Relaxed structures: C6H2F4O2

Hydrostatic pressure was applied to C6H2F4O2. The atoms and the lattice relaxed at each pressure.

C6H2F4O2 (P21/c), at 2 GPa, relaxed in HSE06+D3 (VASP):
{"group": "P2_1/c", "cell": {"a": 6.376, "b": 4.534, "c": 9.795, "beta": 107.48}, "sites": [["C", "4e", 0.2802, 0.0003, 0.9105], ["C", "4e", 0.3508, 0.1981, 0.0223], ["C", "4e", 0.4342, 0.6972, 0.3913], ["F", "4e", 0.2092, 0.1073, 0.5477], ["F", "4e", 0.3718, 0.6099, 0.7833], ["H", "4e", 0.0277, 0.6732, 0.2691], ["O", "4e", 0.0709, 0.0107, 0.8242]]}

C6H2F4O2 (P21/c), at 2 GPa, relaxed in rVV10 (our DFT code):
{"group": "P2_1/c", "cell": {"a": 6.224, "b": 4.55, "c": 9.676, "beta": 104.3}, "sites": [["C", "4e", 0.278, 0.0078, 0.914], ["C", "4e", 0.3511, 0.2065, 0.0254], ["C", "4e", 0.432, 0.6984, 0.3923], ["F", "4e", 0.2089, 0.0901, 0.5546], ["F", "4e", 0.3673, 0.6057, 0.784], ["H", "4e", 0.0267, 0.6549, 0.2711], ["O", "4e", 0.0659, 0.0252, 0.831]]}

C6H2F4O2 (P21/c), at 2 GPa, relaxed in r2SCAN+D3(BJ) (our DFT code):
{"group": "P2_1/c", "cell": {"a": 6.191, "b": 4.519, "c": 9.674, "beta": 104.41}, "sites": [["C", "4e", 0.2784, 0.0103, 0.9144], ["C", "4e", 0.352, 0.2071, 0.026], ["C", "4e", 0.4312, 0.6967, 0.3919], ["F", "4e", 0.2118, 0.0915, 0.5556], ["F", "4e", 0.366, 0.6108, 0.7846], ["H", "4e", 0.0284, 0.6484, 0.2722], ["O", "4e", 0.0674, 0.0293, 0.832]]}

C6H2F4O2 (P21/c), at 3 GPa, relaxed in HSE06+D3 (VASP):
{"group": "P2_1/c", "cell": {"a": 6.268, "b": 4.451, "c": 9.741, "beta": 106.19}, "sites": [["C", "4e", 0.2787, 0.0056, 0.9121], ["C", "4e", 0.3505, 0.2033, 0.0249], ["C", "4e", 0.4332, 0.6972, 0.3907], ["F", "4e", 0.209, 0.0975, 0.5534], ["F", "4e", 0.3696, 0.6092, 0.7819], ["H", "4e", 0.0254, 0.6638, 0.2697], ["O", "4e", 0.0684, 0.0206, 0.8272]]}

C6H2F4O2 (P21/c), at 3 GPa, relaxed in rVV10 (our DFT code):
{"group": "P2_1/c", "cell": {"a": 6.111, "b": 4.477, "c": 9.647, "beta": 102.86}, "sites": [["C", "4e", 0.2764, 0.0138, 0.916], ["C", "4e", 0.3507, 0.2114, 0.0281], ["C", "4e", 0.4308, 0.6976, 0.3919], ["F", "4e", 0.2086, 0.0806, 0.5607], ["F", "4e", 0.3648, 0.6062, 0.7834], ["H", "4e", 0.0246, 0.6425, 0.2725], ["O", "4e", 0.0633, 0.0368, 0.8346]]}

C6H2F4O2 (P21/c), at 3 GPa, relaxed in r2SCAN+D3(BJ) (our DFT code):
{"group": "P2_1/c", "cell": {"a": 6.05, "b": 4.428, "c": 9.68, "beta": 102.62}, "sites": [["C", "4e", 0.2765, 0.0184, 0.9168], ["C", "4e", 0.3511, 0.2129, 0.0293], ["C", "4e", 0.4302, 0.6949, 0.3915], ["F", "4e", 0.2108, 0.0806, 0.563], ["F", "4e", 0.3639, 0.613, 0.7839], ["H", "4e", 0.0262, 0.6314, 0.2739], ["O", "4e", 0.0645, 0.0448, 0.8364]]}
